Monoclinic ZrTa2MoC2 from first principles

ZrTa2MoC2 was derived from Ta2C (P-3m1) by making a 1 + 1 superlattice of Ta and Mo (0001) planes, then rearranging the Mo and Ta atoms into a pattern of space group P21/m, then making a 2 + 2 superlattice of Mo and Zr (100) planes ({0001} on the underlying hexagonal axes).

The geometry is from r2SCAN (our DFT code, 500 eV cutoff) under symmetry constraints. Values from the hybrid HSE06 (our DFT code), PBEsol (our DFT code) and the machine-learned potential PET-OMat-S follow a separate relaxation.

Computing times, on virtual CPUs of a shared AMD EPYC server
Method | k-points | One run
r2SCAN (our DFT code) | 11×6×4 | 92 s on 1 CPU
PBEsol (our DFT code) | 11×6×4 | 61 s on 1 CPU
SCAN+rVV10 (VASP) | 11×6×4 | not given
HSE06 (our DFT code) | 10×6×4 | 1.7 min on 8 CPUs
PET-OMat-S | n/a | under 1 s on 1 CPU
One run is the wall time to compute the 12-atom cell from scratch, at fixed geometry with those k-points, plus any analysis of its bands, orbitals and charges, which differs between methods.

The formation energy's elemental references include diamond-cubic C. HSE06 tends to make a metal's bands too wide and its moments too large, so a GGA is often nearer to measurement. The density of states is a broadened average over interpolated bands, and can be 20% or more from the value at the Fermi level itself.

data_ZrTa2MoC2
_symmetry_space_group_name_H-M 'P21/m'
_symmetry_Int_Tables_number 11
_cell_length_a 5.399
_cell_length_b 3.16
_cell_length_c 9.931
_cell_angle_alpha 90
_cell_angle_beta 91.47
_cell_angle_gamma 90
loop_
_atom_site_label
_atom_site_fract_x
_atom_site_fract_y
_atom_site_fract_z
C1 0.2594 0.25 0.238
C2 0.2288 0.25 0.7596
Zr1 0.5615 0.25 0.6281
Mo1 0.5954 0.25 0.122
Ta1 0.0602 0.75 0.6307
Ta2 0.0944 0.75 0.1169

At 0 K, PET-OMat-S finds no imaginary vibration in a supercell of 48 atoms.

Method | Formation energy (eV/atom) | Volume per atom (Å³) | Bulk modulus (GPa) | Density of states within 0.4 eV of E_F (states/eV per atom)
r2SCAN | −0.531 | 14.11 | n/a | 0.47
HSE06 | −0.545 | 13.98 | n/a | 0.35
PBEsol | −0.493 | 13.83 | n/a | 0.51
PET-OMat-S | −0.474 | 14.29 | 195 | n/a

It has no band gap in r2SCAN, and the states at the Fermi level are mainly Ta d, Mo d and Zr d. It has none in HSE06 either.